Relaxed structures: InAl3Sb4

Biaxial strain was applied to InAl3Sb4 in the (11-20) plane. Positive strain is tensile. The atoms and the rest of the lattice relaxed, so that the only stress is the imposed one.

InAl3Sb4 (P3m1), relaxed in HSE06 (our DFT code):
{"group": "P3m1", "cell": {"a": 4.414, "c": 14.555}, "sites": [["Al", "1a", 0, 0, 0.2502], ["Al", "1c", "2/3", "1/3", 0.0055], ["Al", "1c", "2/3", "1/3", 0.4943], ["In", "1a", 0, 0, 0.7519], ["Sb", "1a", 0, 0, 0.4346], ["Sb", "1a", 0, 0, 0.9461], ["Sb", "1c", "2/3", "1/3", 0.19], ["Sb", "1c", "2/3", "1/3", 0.6777]]}

InAl3Sb4 (P3m1), relaxed in r2SCAN+D3(BJ) (VASP):
{"group": "P3m1", "cell": {"a": 4.399, "c": 14.524}, "sites": [["Al", "1a", 0, 0, 0.2502], ["Al", "1c", "2/3", "1/3", 0.0053], ["Al", "1c", "2/3", "1/3", 0.4945], ["In", "1a", 0, 0, 0.7522], ["Sb", "1a", 0, 0, 0.4345], ["Sb", "1a", 0, 0, 0.946], ["Sb", "1c", "2/3", "1/3", 0.1898], ["Sb", "1c", "2/3", "1/3", 0.6776]]}

InAl3Sb4 (P3m1), relaxed in PBE0 (our DFT code):
{"group": "P3m1", "cell": {"a": 4.41, "c": 14.545}, "sites": [["Al", "1a", 0, 0, 0.2502], ["Al", "1c", "2/3", "1/3", 0.0054], ["Al", "1c", "2/3", "1/3", 0.4944], ["In", "1a", 0, 0, 0.7519], ["Sb", "1a", 0, 0, 0.4346], ["Sb", "1a", 0, 0, 0.946], ["Sb", "1c", "2/3", "1/3", 0.19], ["Sb", "1c", "2/3", "1/3", 0.6778]]}

InAl3Sb4 (P3m1), relaxed in LDA (CP2K):
{"group": "P3m1", "cell": {"a": 4.362, "c": 14.391}, "sites": [["Al", "1a", 0, 0, 0.2501], ["Al", "1c", "2/3", "1/3", 0.0052], ["Al", "1c", "2/3", "1/3", 0.4944], ["In", "1a", 0, 0, 0.7521], ["Sb", "1a", 0, 0, 0.4346], ["Sb", "1a", 0, 0, 0.9461], ["Sb", "1c", "2/3", "1/3", 0.1898], ["Sb", "1c", "2/3", "1/3", 0.6778]]}

InAl3Sb4 (P3m1), +1% biaxial strain in the (11-20) plane, relaxed in HSE06 (our DFT code):
{"group": "Cm", "cell": {"a": 7.721, "b": 4.387, "c": 14.7, "beta": 90.0}, "sites": [["Al", "2a", 0.3335, 0, 0.5054], ["Al", "2a", 0.3336, 0, 0.9942], ["Al", "2a", 0.4998, 0.5, 0.7495], ["In", "2a", 0, 0, 0.248], ["Sb", "2a", 0.0017, 0, 0.5657], ["Sb", "2a", 0.0019, 0, 0.0542], ["Sb", "2a", 0.3313, 0, 0.3225], ["Sb", "2a", 0.3316, 0, 0.8103]]}

InAl3Sb4 (P3m1), +1% biaxial strain in the (11-20) plane, relaxed in PBEsol (our DFT code):
{"group": "Cm", "cell": {"a": 7.702, "b": 4.374, "c": 14.651, "beta": 90.0}, "sites": [["Al", "2a", 0.3336, 0, 0.5053], ["Al", "2a", 0.3337, 0, 0.9945], ["Al", "2a", 0.4997, 0.5, 0.7496], ["In", "2a", 0.4999, 0.5, 0.2478], ["Sb", "2a", 0.002, 0, 0.5656], ["Sb", "2a", 0.0021, 0, 0.0543], ["Sb", "2a", 0.331, 0, 0.3224], ["Sb", "2a", 0.3313, 0, 0.8104]]}

InAl3Sb4 (P3m1), +1% biaxial strain in the (11-20) plane, relaxed in r2SCAN (our DFT code):
{"group": "Cm", "cell": {"a": 7.729, "b": 4.392, "c": 14.728, "beta": 90.0}, "sites": [["Al", "2a", 0.3335, 0, 0.5053], ["Al", "2a", 0.3337, 0, 0.9943], ["Al", "2a", 0.4998, 0.5, 0.7495], ["In", "2a", 0.5, 0.5, 0.2479], ["Sb", "2a", 0.0018, 0, 0.5657], ["Sb", "2a", 0.0019, 0, 0.0542], ["Sb", "2a", 0.3312, 0, 0.3226], ["Sb", "2a", 0.3315, 0, 0.8104]]}

InAl3Sb4 (P3m1), +1% biaxial strain in the (11-20) plane, relaxed in r2SCAN+D3(BJ) (VASP):
{"group": "Cm", "cell": {"a": 7.696, "b": 4.372, "c": 14.67, "beta": 90.0}, "sites": [["Al", "2a", 0.3335, 0, 0.5052], ["Al", "2a", 0.3336, 0, 0.9943], ["Al", "2a", 0.4998, 0.5, 0.7495], ["In", "2a", 0.0001, 0, 0.2477], ["Sb", "2a", 0.0019, 0, 0.5657], ["Sb", "2a", 0.0019, 0, 0.0543], ["Sb", "2a", 0.3312, 0, 0.3226], ["Sb", "2a", 0.3314, 0, 0.8105]]}

InAl3Sb4 (P3m1), +1% biaxial strain in the (11-20) plane, relaxed in PBE0 (our DFT code):
{"group": "Cm", "cell": {"a": 7.715, "b": 4.384, "c": 14.69, "beta": 90.0}, "sites": [["Al", "2a", 0.3335, 0, 0.5053], ["Al", "2a", 0.3336, 0, 0.9943], ["Al", "2a", 0.4998, 0.5, 0.7495], ["In", "2a", 0.0001, 0, 0.248], ["Sb", "2a", 0.0017, 0, 0.5657], ["Sb", "2a", 0.0018, 0, 0.0543], ["Sb", "2a", 0.3313, 0, 0.3224], ["Sb", "2a", 0.3316, 0, 0.8103]]}

InAl3Sb4 (P3m1), +2% biaxial strain in the (11-20) plane, relaxed in HSE06 (our DFT code):
{"group": "Cm", "cell": {"a": 7.798, "b": 4.364, "c": 14.846, "beta": 90.0}, "sites": [["Al", "2a", 0.3335, 0, 0.5051], ["Al", "2a", 0.3337, 0, 0.994], ["Al", "2a", 0.4997, 0.5, 0.7493], ["In", "2a", 0.0003, 0, 0.2479], ["Sb", "2a", 0.0031, 0, 0.5659], ["Sb", "2a", 0.0033, 0, 0.0545], ["Sb", "2a", 0.3296, 0, 0.3226], ["Sb", "2a", 0.3301, 0, 0.8105]]}

InAl3Sb4 (P3m1), +2% biaxial strain in the (11-20) plane, relaxed in PBEsol (our DFT code):
{"group": "Cm", "cell": {"a": 7.778, "b": 4.348, "c": 14.796, "beta": 90.0}, "sites": [["Al", "2a", 0.3337, 0, 0.505], ["Al", "2a", 0.3339, 0, 0.9942], ["Al", "2a", 0.4996, 0.5, 0.7493], ["In", "2a", 0, 0, 0.2477], ["Sb", "2a", 0.0036, 0, 0.5659], ["Sb", "2a", 0.0038, 0, 0.0546], ["Sb", "2a", 0.3291, 0, 0.3225], ["Sb", "2a", 0.3297, 0, 0.8106]]}

InAl3Sb4 (P3m1), +2% biaxial strain in the (11-20) plane, relaxed in r2SCAN (our DFT code):
{"group": "Cm", "cell": {"a": 7.806, "b": 4.368, "c": 14.874, "beta": 90.0}, "sites": [["Al", "2a", 0.3336, 0, 0.505], ["Al", "2a", 0.3338, 0, 0.994], ["Al", "2a", 0.4996, 0.5, 0.7492], ["In", "2a", 0.0001, 0, 0.2478], ["Sb", "2a", 0.0032, 0, 0.5659], ["Sb", "2a", 0.0034, 0, 0.0545], ["Sb", "2a", 0.3294, 0, 0.3228], ["Sb", "2a", 0.3301, 0, 0.8106]]}

InAl3Sb4 (P3m1), +2% biaxial strain in the (11-20) plane, relaxed in r2SCAN+D3(BJ) (VASP):
{"group": "Cm", "cell": {"a": 7.772, "b": 4.348, "c": 14.815, "beta": 90.0}, "sites": [["Al", "2a", 0.3335, 0, 0.5049], ["Al", "2a", 0.3337, 0, 0.9941], ["Al", "2a", 0.4997, 0.5, 0.7492], ["In", "2a", 0.0003, 0, 0.2476], ["Sb", "2a", 0.0033, 0, 0.566], ["Sb", "2a", 0.0035, 0, 0.0546], ["Sb", "2a", 0.3295, 0, 0.3228], ["Sb", "2a", 0.33, 0, 0.8107]]}

InAl3Sb4 (P3m1), +2% biaxial strain in the (11-20) plane, relaxed in PBE0 (our DFT code):
{"group": "Cm", "cell": {"a": 7.792, "b": 4.36, "c": 14.836, "beta": 90.0}, "sites": [["Al", "2a", 0.3334, 0, 0.505], ["Al", "2a", 0.3337, 0, 0.994], ["Al", "2a", 0.4997, 0.5, 0.7493], ["In", "2a", 0.0003, 0, 0.2479], ["Sb", "2a", 0.0031, 0, 0.5659], ["Sb", "2a", 0.0033, 0, 0.0546], ["Sb", "2a", 0.3296, 0, 0.3225], ["Sb", "2a", 0.3301, 0, 0.8105]]}

InAl3Sb4 (P3m1), +3% biaxial strain in the (11-20) plane, relaxed in HSE06 (our DFT code):
{"group": "Cm", "cell": {"a": 7.874, "b": 4.343, "c": 14.991, "beta": 90.0}, "sites": [["Al", "2a", 0.3334, 0, 0.5048], ["Al", "2a", 0.3338, 0, 0.9937], ["Al", "2a", 0.4997, 0.5, 0.7491], ["In", "2a", 0.0005, 0, 0.2479], ["Sb", "2a", 0.0042, 0, 0.5661], ["Sb", "2a", 0.0046, 0, 0.0547], ["Sb", "2a", 0.3282, 0, 0.3228], ["Sb", "2a", 0.329, 0, 0.8106]]}

InAl3Sb4 (P3m1), +3% biaxial strain in the (11-20) plane, relaxed in PBEsol (our DFT code):
{"group": "Cm", "cell": {"a": 7.854, "b": 4.326, "c": 14.941, "beta": 90.0}, "sites": [["Al", "2a", 0.3336, 0, 0.5047], ["Al", "2a", 0.334, 0, 0.9939], ["Al", "2a", 0.4996, 0.5, 0.7491], ["In", "2a", 0.0003, 0, 0.2476], ["Sb", "2a", 0.0047, 0, 0.5661], ["Sb", "2a", 0.0051, 0, 0.0549], ["Sb", "2a", 0.3277, 0, 0.3227], ["Sb", "2a", 0.3285, 0, 0.8108]]}

InAl3Sb4 (P3m1), +3% biaxial strain in the (11-20) plane, relaxed in r2SCAN (our DFT code):
{"group": "Cm", "cell": {"a": 7.882, "b": 4.347, "c": 15.02, "beta": 90.0}, "sites": [["Al", "2a", 0.3335, 0, 0.5047], ["Al", "2a", 0.334, 0, 0.9938], ["Al", "2a", 0.4996, 0.5, 0.749], ["In", "2a", 0.0004, 0, 0.2478], ["Sb", "2a", 0.0043, 0, 0.5661], ["Sb", "2a", 0.0047, 0, 0.0547], ["Sb", "2a", 0.328, 0, 0.323], ["Sb", "2a", 0.3289, 0, 0.8107]]}

InAl3Sb4 (P3m1), +3% biaxial strain in the (11-20) plane, relaxed in r2SCAN+D3(BJ) (VASP):
{"group": "Cm", "cell": {"a": 7.848, "b": 4.326, "c": 14.96, "beta": 90.0}, "sites": [["Al", "2a", 0.3335, 0, 0.5046], ["Al", "2a", 0.3338, 0, 0.9938], ["Al", "2a", 0.4997, 0.5, 0.749], ["In", "2a", 0.0005, 0, 0.2475], ["Sb", "2a", 0.0045, 0, 0.5662], ["Sb", "2a", 0.0048, 0, 0.0548], ["Sb", "2a", 0.3279, 0, 0.3229], ["Sb", "2a", 0.3287, 0, 0.8109]]}

InAl3Sb4 (P3m1), +3% biaxial strain in the (11-20) plane, relaxed in PBE0 (our DFT code):
{"group": "Cm", "cell": {"a": 7.868, "b": 4.339, "c": 14.981, "beta": 90.0}, "sites": [["Al", "2a", 0.3334, 0, 0.5047], ["Al", "2a", 0.3338, 0, 0.9938], ["Al", "2a", 0.4997, 0.5, 0.7491], ["In", "2a", 0.0006, 0, 0.2479], ["Sb", "2a", 0.0042, 0, 0.5661], ["Sb", "2a", 0.0046, 0, 0.0549], ["Sb", "2a", 0.3282, 0, 0.3227], ["Sb", "2a", 0.329, 0, 0.8107]]}

InAl3Sb4 (P3m1), +3% biaxial strain in the (11-20) plane, relaxed in LDA (CP2K):
{"group": "Cm", "cell": {"a": 7.783, "b": 4.29, "c": 14.824, "beta": 90.0}, "sites": [["Al", "2a", 0.3335, 0, 0.5047], ["Al", "2a", 0.334, 0, 0.994], ["Al", "2a", 0.4996, 0.5, 0.7491], ["In", "2a", 0.0004, 0, 0.2476], ["Sb", "2a", 0.0044, 0, 0.5661], ["Sb", "2a", 0.0048, 0, 0.0549], ["Sb", "2a", 0.3279, 0, 0.3226], ["Sb", "2a", 0.3288, 0, 0.8109]]}

InAl3Sb4 (P3m1), +3% biaxial strain in the (11-20) plane, other dimensions held, relaxed in HSE06 (our DFT code):
{"group": "Cm", "cell": {"a": 7.874, "b": 4.414, "c": 14.991, "beta": 90.0}, "sites": [["Al", "2a", 0.3335, 0, 0.505], ["Al", "2a", 0.3338, 0, 0.994], ["Al", "2a", 0.4997, 0.5, 0.7493], ["In", "2a", 0.0003, 0, 0.2484], ["Sb", "2a", 0.0027, 0, 0.5658], ["Sb", "2a", 0.003, 0, 0.0545], ["Sb", "2a", 0.33, 0, 0.3224], ["Sb", "2a", 0.3305, 0, 0.8104]]}

InAl3Sb4 (P3m1), +3% biaxial strain in the (11-20) plane, other dimensions held, relaxed in PBEsol (our DFT code):
{"group": "Cm", "cell": {"a": 7.854, "b": 4.403, "c": 14.941, "beta": 90.0}, "sites": [["Al", "2a", 0.3335, 0, 0.5049], ["Al", "2a", 0.3338, 0, 0.9942], ["Al", "2a", 0.4996, 0.5, 0.7493], ["In", "2a", 0.0001, 0, 0.2482], ["Sb", "2a", 0.0029, 0, 0.5657], ["Sb", "2a", 0.0032, 0, 0.0547], ["Sb", "2a", 0.3298, 0, 0.3222], ["Sb", "2a", 0.3303, 0, 0.8105]]}

InAl3Sb4 (P3m1), +3% biaxial strain in the (11-20) plane, other dimensions held, relaxed in r2SCAN (our DFT code):
{"group": "Cm", "cell": {"a": 7.882, "b": 4.418, "c": 15.02, "beta": 90.0}, "sites": [["Al", "2a", 0.3335, 0, 0.5049], ["Al", "2a", 0.3339, 0, 0.994], ["Al", "2a", 0.4996, 0.5, 0.7492], ["In", "2a", 0.0002, 0, 0.2483], ["Sb", "2a", 0.0027, 0, 0.5658], ["Sb", "2a", 0.0031, 0, 0.0545], ["Sb", "2a", 0.3299, 0, 0.3226], ["Sb", "2a", 0.3305, 0, 0.8105]]}

InAl3Sb4 (P3m1), +3% biaxial strain in the (11-20) plane, other dimensions held, relaxed in r2SCAN+D3(BJ) (VASP):
{"group": "Cm", "cell": {"a": 7.848, "b": 4.399, "c": 14.96, "beta": 90.0}, "sites": [["Al", "2a", 0.3335, 0, 0.5048], ["Al", "2a", 0.3337, 0, 0.9941], ["Al", "2a", 0.4997, 0.5, 0.7492], ["In", "2a", 0.0003, 0, 0.248], ["Sb", "2a", 0.0028, 0, 0.5658], ["Sb", "2a", 0.0031, 0, 0.0546], ["Sb", "2a", 0.3299, 0, 0.3225], ["Sb", "2a", 0.3304, 0, 0.8106]]}

InAl3Sb4 (P3m1), +3% biaxial strain in the (11-20) plane, other dimensions held, relaxed in PBE0 (our DFT code):
{"group": "Cm", "cell": {"a": 7.868, "b": 4.41, "c": 14.981, "beta": 90.0}, "sites": [["Al", "2a", 0.3334, 0, 0.5049], ["Al", "2a", 0.3338, 0, 0.9941], ["Al", "2a", 0.4997, 0.5, 0.7493], ["In", "2a", 0.0003, 0, 0.2484], ["Sb", "2a", 0.0027, 0, 0.5658], ["Sb", "2a", 0.003, 0, 0.0547], ["Sb", "2a", 0.33, 0, 0.3223], ["Sb", "2a", 0.3305, 0, 0.8104]]}
